Computed properties of TaTi3C2Al2 (Pmm2)

TaTi3C2Al2 was derived from TaTi3C2Si2 (Pmm2; itself made from TiSi by substitution) by replacing Si by Al.

Method
VASP relaxed the cell in r2SCAN, with PBE PAW potentials (C, Al, Ti_sv, Ta_pv), a 520 eV cutoff, Gaussian smearing of 0.1 eV. A copy was also relaxed with PBEsol (Quantum ESPRESSO), the machine-learned potential PET-OMat-S and MS0 (VASP).

Computing times, on virtual CPUs of a shared Intel Xeon server
Method | k-points | One run
r2SCAN (VASP) | 13×7×6 | not given
r2SCAN (GPAW) | 13×7×6 | 3.4 min on 8 CPUs
PBEsol (Quantum ESPRESSO) | 13×7×6 | not given
MS0 (VASP) | 13×7×6 | not given
PET-OMat-S | n/a | under 1 s on 1 CPU
One run is the wall time to compute the 8-atom cell from scratch, at fixed geometry with those k-points, plus any analysis of its bands, orbitals and charges, which differs between methods.

The formation energy's elemental references include diamond-cubic C. MS0 is the first meta-GGA “made simple”. The density of states is a broadened average over interpolated bands, and can be 20% or more from the value at the Fermi level itself.

Properties
Method | Formation energy (eV/atom) | Volume per atom (Å³) | Bulk modulus (GPa) | Density of states at E_F (states/eV per atom)
r2SCAN | −0.217 | 14.81 | n/a | 0.69
PBEsol | −0.176 | 14.44 | n/a | 0.79
PET-OMat-S | −0.197 | 14.93 | 128 | n/a
MS0 | −0.141 | 14.80 | n/a | 0.68

It has no band gap in r2SCAN, and the states at the Fermi level are mainly Ti d.

Stability
At 0 K, PET-OMat-S finds no imaginary vibration in a supercell of 16 atoms.

Structure
The crystal is orthorhombic (Pmm2). Its primitive cell in POSCAR format:
TaTi3C2Al2
1.0
3.0212 0 0
0 5.6649 0
0 0 6.9226
C Al Ti Ta
2 2 3 1
Direct
0.5 0.2512 0.1441
0.5 0.7488 0.1441
0 0.7504 0.6631
0 0.2496 0.6631
0.5 0.5 0.3722
0.5 0 0.3688
0 0 0.028
0 0.5 0.0227